Relaxed structures: MoS2

Sheets with different numbers of (0001) layers were taken from layered MoS2, stacked as in the bulk. Each sheet stands free in vacuum, and its atoms and in-plane lattice relaxed.

A sheet of MoS2 (R3m), 4 layers, relaxed in PBE+D3(BJ) (GPAW):
12
Lattice="3.1516 0 0 -1.5758 2.7294 0 0 0 34.086" pbc="T T F"
S 1.576 0.91 6.456
Mo 0 1.82 8.025
S 1.576 0.91 9.59
S 0 0 12.475
Mo 1.576 0.91 14.041
S 0 0 15.604
S 0 1.82 18.482
Mo 0 0 20.047
S 0 1.82 21.611
S 1.576 0.91 24.496
Mo 0 1.82 26.062
S 1.576 0.91 27.63
